Computed properties of V3Mo3Ge2 (R32)

The starting structure is a calculated one, made by putting other elements into a structure from the Materials Project or the Crystallography Open Database and relaxing it with the learned potential PET-OMat.

Method
r2SCAN: meta-GGA DFT (our DFT code), gave the structure
HSE06: hybrid DFT (our DFT code), relaxed for itself
PBEsol: plane-wave DFT (our DFT code), relaxed for itself

Computing times, on virtual CPUs of a shared AMD EPYC server
Method | k-points | One run
r2SCAN (our DFT code) | 8×8×8 | 64 s on 1 CPU
PBEsol (our DFT code) | 8×8×8 | 46 s on 1 CPU
LAK (VASP) | 8×8×8 | not given
TM (VASP) | 8×8×8 | not given
HSE06 (our DFT code) | 7×7×7 | 58 s on 6 CPUs
HSEsol (our DFT code) | 7×7×7 | 56 s on 6 CPUs
One run is the wall time to compute the 8-atom cell from scratch, at fixed geometry with those k-points, plus any analysis of its bands, orbitals and charges, which differs between methods.

The resistivity is only the part that phonons cause in a perfect, ordered crystal, by the Boltzmann equation with harmonic phonons and no thermal expansion. In tests, half of 74 compounds measured 1.1 to 2 times r2SCAN's value, or 1.2 to 2.1 times PBEsol's, in part from their defects. A quarter measured more, carbides often several times as much, and a few about a third less than was computed. The mean over directions is the inverse of the mean conductivity, and is near a polycrystal's value. HSE06 tends to make a metal's bands too wide and its moments too large, so a GGA is often nearer to measurement.

Structure
Trigonal, R32 (No. 155, hexagonal axes), with a = 6.833 Å, c = 8.354 Å
V 9d (0, 0.2528, 0)
Ge 6c (0, 0, 0.242)
Mo 9e (0, 0.7517, 1/2)

Properties
Method | Formation energy (eV/atom) | Volume per atom (Å³) | Resistivity from phonons at 300 K (mean over directions), in μΩ cm | Bulk modulus (GPa)
r2SCAN | −0.362 | 14.08 | 48.6 | n/a
HSE06 | −0.405 | 13.87 | n/a | n/a
PBEsol | −0.385 | 13.83 | 44.4 | 233

It has no band gap in r2SCAN, and the states at the Fermi level are mainly V d and Mo d. It has none in HSE06 or HSEsol either.

Stability
At 0 K, r2SCAN finds no imaginary vibration in a supercell of 216 atoms.